Relaxed structures: Pt7PdGe2Si6

One point defect at a time was put into Pt7PdGe2Si6: Pt vacancy (site 2 of 7); Pt vacancy (site 3 of 7). The perfect cell has 32 atoms. Its lattice was held, and the atoms relaxed.

Pt7PdGe2Si6 (Pm), relaxed in r2SCAN:
{"group": "Pm", "cell": {"a": 5.657, "b": 3.612, "c": 12.049, "beta": 90.01}, "sites": [["Ge", "1a", 0.3193, 0, 0.4555], ["Ge", "1a", 0.8182, 0, 0.7944], ["Pd", "1b", 0.0021, 0.5, 0.911], ["Pt", "1a", 0.0009, 0, 0.5962], ["Pt", "1a", 0.0094, 0, 0.0999], ["Pt", "1a", 0.5005, 0, 0.6521], ["Pt", "1a", 0.5094, 0, 0.1505], ["Pt", "1b", 0.4873, 0.5, 0.8507], ["Pt", "1b", 0.5002, 0.5, 0.3395], ["Pt", "1b", 0.9861, 0.5, 0.3998], ["Si", "1a", 0.3228, 0, 0.9611], ["Si", "1a", 0.8191, 0, 0.2893], ["Si", "1b", 0.179, 0.5, 0.2092], ["Si", "1b", 0.1828, 0.5, 0.7083], ["Si", "1b", 0.6789, 0.5, 0.0401], ["Si", "1b", 0.6839, 0.5, 0.5424]]}

Pt7PdGe2Si6 (Pm), relaxed in PBEsol:
{"group": "Pm", "cell": {"a": 5.625, "b": 3.606, "c": 11.976, "beta": 90.01}, "sites": [["Ge", "1a", 0.3205, 0, 0.4552], ["Ge", "1a", 0.8199, 0, 0.7954], ["Pd", "1b", 0.0059, 0.5, 0.9114], ["Pt", "1a", 0.0049, 0, 0.0987], ["Pt", "1a", 0.4967, 0, 0.6536], ["Pt", "1a", 0.5051, 0, 0.1513], ["Pt", "1a", 0.9968, 0, 0.5951], ["Pt", "1b", 0.4908, 0.5, 0.8496], ["Pt", "1b", 0.504, 0.5, 0.3391], ["Pt", "1b", 0.9901, 0.5, 0.4007], ["Si", "1a", 0.3225, 0, 0.96], ["Si", "1a", 0.8199, 0, 0.29], ["Si", "1b", 0.1792, 0.5, 0.2082], ["Si", "1b", 0.1814, 0.5, 0.7077], ["Si", "1b", 0.6793, 0.5, 0.0407], ["Si", "1b", 0.6829, 0.5, 0.5432]]}

Pt7PdGe2Si6 (Pm), relaxed in r2SCAN+D3(BJ):
{"group": "Pm", "cell": {"a": 5.627, "b": 3.592, "c": 11.99, "beta": 90.01}, "sites": [["Ge", "1a", 0.3202, 0, 0.4558], ["Ge", "1a", 0.8194, 0, 0.7943], ["Pd", "1b", 0.0038, 0.5, 0.911], ["Pt", "1a", 0.0073, 0, 0.0993], ["Pt", "1a", 0.4986, 0, 0.6527], ["Pt", "1a", 0.5073, 0, 0.1509], ["Pt", "1a", 0.9989, 0, 0.5957], ["Pt", "1b", 0.4891, 0.5, 0.8503], ["Pt", "1b", 0.502, 0.5, 0.3396], ["Pt", "1b", 0.9883, 0.5, 0.4001], ["Si", "1a", 0.3234, 0, 0.961], ["Si", "1a", 0.8201, 0, 0.2892], ["Si", "1b", 0.1787, 0.5, 0.2091], ["Si", "1b", 0.1813, 0.5, 0.7086], ["Si", "1b", 0.6786, 0.5, 0.0401], ["Si", "1b", 0.6827, 0.5, 0.5422]]}

A neutral Pt vacancy (site 2 of 7) in Pt7PdGe2Si6 (Pm), 32-atom cell, relaxed in r2SCAN:
31
Lattice="-5.6573 3.612 0.0005 5.6573 3.612 -0.0005 0.0009 -3.612 -12.0489" pbc="T T T"
Si 3.798 -0.099 -11.547
Si -1.86 0.099 -11.547
Pd 0.073 -1.806 -10.982
Pd -0.134 1.806 -10.908
Pt 2.915 1.806 -10.301
Ge 1.081 -0.004 -9.617
Ge 1.081 3.616 -9.617
Si -1.014 -1.806 -8.573
Si -1.131 1.806 -8.631
Pt -2.808 0.021 -7.882
Pt 2.849 -0.021 -7.882
Pt 0.017 0.008 -7.2
Pt 0.017 3.604 -7.2
Si -3.874 1.806 -6.567
Si 1.753 1.806 -6.551
Ge -1.802 -0.013 -5.515
Ge -1.802 3.625 -5.515
Pt 0.047 1.806 -4.784
Pt 0.096 5.418 -4.802
Pt -2.805 1.806 -4.131
Pt 2.807 1.806 -4.111
Si 1.009 0.009 -3.464
Si 1.009 3.603 -3.464
Si -1.032 5.418 -2.528
Si -1.067 1.806 -2.444
Pt -2.895 3.63 -1.847
Pt 2.762 3.594 -1.847
Pt -0.074 -0.028 -1.185
Pt -0.074 3.64 -1.185
Si 1.795 5.418 -0.515
Si 2.054 1.806 -0.205

A neutral Pt vacancy (site 2 of 7) in Pt7PdGe2Si6 (Pm), 32-atom cell, relaxed in PBEsol:
31
Lattice="-5.6246 3.6056 0.0006 5.6246 3.6056 -0.0006 0.0013 -3.6056 -11.9755" pbc="T T T"
Si 3.773 -0.113 -11.451
Si -1.851 0.113 -11.45
Pd 0.03 -1.803 -10.916
Pd -0.123 1.803 -10.855
Pt 2.881 1.803 -10.222
Ge 1.075 -0.016 -9.576
Ge 1.075 3.622 -9.576
Si -1.123 1.803 -8.59
Si -0.998 -1.803 -8.51
Pt -2.773 0.018 -7.851
Pt 2.851 -0.018 -7.852
Pt 0.035 0.013 -7.15
Pt 0.035 3.592 -7.15
Si -3.849 1.803 -6.535
Si 1.752 1.803 -6.52
Ge -1.797 -0.011 -5.475
Ge -1.797 3.617 -5.475
Pt 0.028 1.803 -4.767
Pt 0.071 5.408 -4.783
Pt -2.814 1.803 -4.097
Pt 2.773 1.803 -4.079
Si 1 0.009 -3.45
Si 1 3.597 -3.45
Si -1.024 5.408 -2.493
Si -1.059 1.803 -2.423
Pt -2.857 3.628 -1.838
Pt 2.768 3.584 -1.839
Pt -0.049 -0.019 -1.16
Pt -0.049 3.624 -1.16
Si 1.794 5.408 -0.515
Si 2.003 1.803 -0.226

A neutral Pt vacancy (site 2 of 7) in Pt7PdGe2Si6 (Pm), 32-atom cell, relaxed in r2SCAN+D3(BJ):
31
Lattice="-5.6272 3.5917 0.0006 5.6272 3.5917 -0.0006 0.0013 -3.5917 -11.9902" pbc="T T T"
Si 3.77 -0.109 -11.483
Si -1.857 0.109 -11.482
Pd 0.057 -1.796 -10.926
Pd -0.126 1.796 -10.858
Pt 2.892 1.796 -10.246
Ge 1.075 -0.01 -9.573
Ge 1.075 3.602 -9.573
Si -1.124 1.796 -8.6
Si -1.001 -1.796 -8.533
Pt -2.784 0.024 -7.854
Pt 2.844 -0.024 -7.855
Pt 0.026 0.011 -7.164
Pt 0.026 3.58 -7.164
Si -3.85 1.796 -6.533
Si 1.754 1.796 -6.516
Ge -1.797 -0.011 -5.492
Ge -1.797 3.603 -5.492
Pt 0.036 1.796 -4.765
Pt 0.081 5.388 -4.782
Pt -2.804 1.796 -4.112
Pt 2.783 1.796 -4.093
Si 0.998 0.01 -3.444
Si 0.998 3.582 -3.444
Si -1.025 5.388 -2.51
Si -1.061 1.796 -2.433
Pt -2.87 3.612 -1.841
Pt 2.757 3.571 -1.841
Pt -0.064 -0.024 -1.171
Pt -0.064 3.616 -1.171
Si 1.793 5.388 -0.513
Si 2.04 1.796 -0.193

A neutral Pt vacancy (site 3 of 7) in Pt7PdGe2Si6 (Pm), 32-atom cell, relaxed in r2SCAN:
31
Lattice="-5.6573 3.612 0.0005 5.6573 3.612 -0.0005 0.0009 -3.612 -12.0489" pbc="T T T"
Si -1.829 0 -11.571
Si 3.874 0 -11.53
Pd -0.005 -1.763 -11.005
Pd -0.005 1.763 -11.005
Pt -2.768 1.816 -10.239
Pt 2.889 1.796 -10.24
Ge 1.055 3.612 -9.618
Ge 0.674 0 -9.163
Si -1.051 -1.761 -8.523
Si -1.051 1.761 -8.523
Pt -2.745 0 -7.839
Pt 2.687 0 -7.84
Pt -0.033 3.612 -7.251
Si -3.865 1.77 -6.551
Si 1.793 1.842 -6.552
Ge -1.596 0 -5.616
Ge -1.822 3.612 -5.522
Pt 0.089 1.815 -4.847
Pt 0.089 5.409 -4.847
Pt -2.813 1.769 -4.112
Pt 2.845 1.843 -4.112
Si 1.056 0 -3.531
Si 1.07 3.612 -3.501
Si -1.002 1.809 -2.542
Si -1.002 5.415 -2.542
Pt -2.891 3.612 -1.804
Pt 2.803 3.612 -1.793
Pt -0.062 0 -1.236
Pt -0.04 3.612 -1.22
Si 1.825 1.821 -0.468
Si 1.825 5.403 -0.468

A neutral Pt vacancy (site 3 of 7) in Pt7PdGe2Si6 (Pm), 32-atom cell, relaxed in PBEsol:
31
Lattice="-5.6246 3.6056 0.0006 5.6246 3.6056 -0.0006 0.0013 -3.6056 -11.9755" pbc="T T T"
Si -1.823 0 -11.483
Si 3.855 0 -11.45
Pd -0.026 -1.755 -10.936
Pd -0.026 1.755 -10.936
Pt -2.775 1.821 -10.162
Pt 2.849 1.784 -10.163
Ge 1.027 3.606 -9.571
Ge 0.701 0 -9.144
Si -1.041 -1.755 -8.455
Si -1.041 1.755 -8.455
Pt -2.726 0 -7.817
Pt 2.707 0 -7.807
Pt -0.013 3.606 -7.188
Si -3.841 1.77 -6.523
Si 1.783 1.836 -6.523
Ge -1.584 0 -5.594
Ge -1.821 3.606 -5.476
Pt 0.07 1.816 -4.825
Pt 0.07 5.396 -4.825
Pt -2.812 1.759 -4.086
Pt 2.813 1.847 -4.086
Si 1.049 0 -3.518
Si 1.057 3.606 -3.482
Si -0.996 1.805 -2.513
Si -0.996 5.406 -2.513
Pt -2.848 3.606 -1.805
Pt 2.812 3.606 -1.792
Pt -0.032 0 -1.21
Pt -0.017 3.606 -1.196
Si 1.811 1.817 -0.472
Si 1.811 5.394 -0.472

A neutral Pt vacancy (site 3 of 7) in Pt7PdGe2Si6 (Pm), 32-atom cell, relaxed in r2SCAN+D3(BJ):
31
Lattice="-5.6272 3.5917 0.0006 5.6272 3.5917 -0.0006 0.0013 -3.5917 -11.9902" pbc="T T T"
Si -1.824 0 -11.511
Si 3.853 0 -11.474
Pd -0.012 -1.75 -10.949
Pd -0.012 1.75 -10.949
Pt -2.762 1.81 -10.183
Pt 2.865 1.782 -10.183
Ge 1.039 3.592 -9.573
Ge 0.675 0 -9.116
Si -1.036 -1.744 -8.479
Si -1.036 1.744 -8.479
Pt -2.733 0 -7.81
Pt 2.687 0 -7.805
Pt -0.027 3.592 -7.211
Si -3.843 1.763 -6.519
Si 1.784 1.829 -6.52
Ge -1.588 0 -5.6
Ge -1.818 3.592 -5.494
Pt 0.078 1.803 -4.83
Pt 0.078 5.38 -4.83
Pt -2.805 1.757 -4.094
Pt 2.823 1.835 -4.095
Si 1.048 0 -3.514
Si 1.057 3.592 -3.482
Si -0.994 1.799 -2.528
Si -0.994 5.385 -2.528
Pt -2.863 3.592 -1.801
Pt 2.801 3.592 -1.789
Pt -0.046 0 -1.224
Pt -0.029 3.592 -1.207
Si 1.818 1.811 -0.464
Si 1.818 5.373 -0.464
